Relaxed structures: W2Re2SeTe7

In W2Re2SeTe7, every W atom was replaced by Sn, Ta or Pt. Each began in the structure of W2Re2SeTe7, and the atoms and the lattice relaxed within its symmetry.

W2Re2SeTe7 (P3m1), unstable to distortion according to a learned potential, relaxed in r2SCAN+rVV10:
{"group": "P3m1", "cell": {"a": 3.572, "c": 27.427}, "sites": [["Re", "1a", 0, 0, 0.882], ["Re", "1c", "2/3", "1/3", 0.1159], ["Se", "1a", 0, 0, 0.0626], ["Te", "1a", 0, 0, 0.1782], ["Te", "1a", 0, 0, 0.5633], ["Te", "1a", 0, 0, 0.6936], ["Te", "1c", "2/3", "1/3", 0.3054], ["Te", "1c", "2/3", "1/3", 0.4358], ["Te", "1c", "2/3", "1/3", 0.8202], ["Te", "1c", "2/3", "1/3", 0.944], ["W", "1a", 0, 0, 0.3706], ["W", "1c", "2/3", "1/3", 0.6284]]}

W2Re2SeTe7 (P3m1), unstable to distortion according to a learned potential, relaxed in rVV10:
{"group": "P3m1", "cell": {"a": 3.631, "c": 27.521}, "sites": [["Re", "1a", 0, 0, 0.8819], ["Re", "1c", "2/3", "1/3", 0.116], ["Se", "1a", 0, 0, 0.0618], ["Te", "1a", 0, 0, 0.1794], ["Te", "1a", 0, 0, 0.5622], ["Te", "1a", 0, 0, 0.6943], ["Te", "1c", "2/3", "1/3", 0.3046], ["Te", "1c", "2/3", "1/3", 0.4367], ["Te", "1c", "2/3", "1/3", 0.8191], ["Te", "1c", "2/3", "1/3", 0.945], ["W", "1a", 0, 0, 0.3706], ["W", "1c", "2/3", "1/3", 0.6282]]}

Sn2Re2SeTe7 (P3m1), unstable to distortion according to a learned potential, relaxed in rVV10:
{"group": "P3m1", "cell": {"a": 3.723, "c": 28.876}, "sites": [["Re", "1a", 0, 0, 0.8889], ["Re", "1c", "2/3", "1/3", 0.1093], ["Se", "1a", 0, 0, 0.0586], ["Sn", "1a", 0, 0, 0.3652], ["Sn", "1c", "2/3", "1/3", 0.6338], ["Te", "1a", 0, 0, 0.1689], ["Te", "1a", 0, 0, 0.5546], ["Te", "1a", 0, 0, 0.7136], ["Te", "1c", "2/3", "1/3", 0.2853], ["Te", "1c", "2/3", "1/3", 0.4444], ["Te", "1c", "2/3", "1/3", 0.83], ["Te", "1c", "2/3", "1/3", 0.9474]]}

Pt2Re2SeTe7 (P3m1), unstable to distortion according to a learned potential, relaxed in rVV10:
{"group": "P3m1", "cell": {"a": 3.757, "c": 26.01}, "sites": [["Pt", "1a", 0, 0, 0.3788], ["Pt", "1c", "2/3", "1/3", 0.6202], ["Re", "1a", 0, 0, 0.8774], ["Re", "1c", "2/3", "1/3", 0.1205], ["Se", "1a", 0, 0, 0.0646], ["Te", "1a", 0, 0, 0.1862], ["Te", "1a", 0, 0, 0.5557], ["Te", "1a", 0, 0, 0.6865], ["Te", "1c", "2/3", "1/3", 0.3125], ["Te", "1c", "2/3", "1/3", 0.4433], ["Te", "1c", "2/3", "1/3", 0.8125], ["Te", "1c", "2/3", "1/3", 0.9418]]}
